Cubic Mg4Mn6O13 from first principles

The starting structure is that of Ca4Al6O13 (I-43m), with Al replaced by Mn, and Ca replaced by Mg.

VASP relaxed the atoms and the lattice in PBE+U, with PBE PAW potentials (O, Mg, Mn_pv), a 520 eV cutoff, Gaussian smearing of 0.05 eV, U = 3.9 eV on Mn d and 4×4×4 k-points along the computed cell's own vectors. r2SCAN was run once at that geometry, with no U, from the same starting spins. The spins are collinear and spin–orbit coupling is left out, so no moment has an orbital part. An atom's moment is the part within a sphere round it, so the atoms' moments needn't add up to the cell's. In a test, such moments on V to Ni lay typically 0.2 to 0.4 μB from measured ordered moments. In a test, a search of spin orders like the one below ended with antiparallel spins for three in four known antiferromagnets, and with parallel ones for seven in eight ferromagnets.

Computing times, on virtual CPUs of a shared server
Method | k-points | Work | Runs | Total CPU time
PBE+U (VASP) | 4×4×4 | 1 cell of 23 atoms, relaxed | 6 | 2.9 h
r2SCAN (VASP) | 4×4×4 | 1 cell of 23 atoms, fixed geometry | 1 | 22 min
A total includes any relaxation, mostly from another method's geometry, and further runs for band edges, spin states, other properties or references, whose cells and meshes can differ.

A machine-learned potential finds that the relaxed structure, once disturbed, distorts and gains about 296 meV per atom or more. In a metal, r2SCAN tends to overstate moments. The PBE+U formation energy is against the pure elements, each relaxed by the same method but with no U on Mn. It includes the fitted corrections of Wang et al. (2021) that the Materials Project uses: −0.687 eV for each O and −1.668 eV for each Mn. In a test on known compounds, such values lay typically 0.05 eV per atom from measured enthalpies, and over 0.18 in one case of ten. It doesn't show whether the crystal is stable against other compounds.

The crystal is cubic, I-43m (No. 217), with a = 8.725 Å. These and the sites are of the conventional cell, and the computed one has 23 atoms.

Element | Site | Position | Spin moment in PBE+U (μB) | Spin moment in r2SCAN (μB)
O | 2a | 0, 0, 0 | −0.01 | 0.00
O | 24g | 0.1327, 0.1327, 0.3703 | −0.05 | 0.03
Mg | 8c | 0.1428, 0.1428, 0.1428 | 0.01 | 0.01
Mn | 12d | 0, 1/4, 1/2 | 3.93 | 3.72

Net spin moment of the 23-atom cell: PBE+U gives 24.00 μB, r2SCAN gives 24.00 μB
Formation energy: PBE+U gives −2.065 eV/atom
Volume: PBE+U gives 14.44 Å³ per atom

In PBE+U the state given has parallel spins, and no gap or one of under 0.1 eV. Its spins started with sizes of 5 μB on Mn. The crystal was first relaxed from a start with parallel spins, and two other patterns of signs were then tried at that geometry. The first state is the one given. The nearest other had antiparallel spins that don't cancel, with a net moment of 16.00 μB for this cell, and lay 34 meV per atom of Mn above it. An order that wasn't tried may lie lower. The relaxation kept the symmetry of the atoms and their starting spins. Any distortions of under 0.02 Å were then averaged out.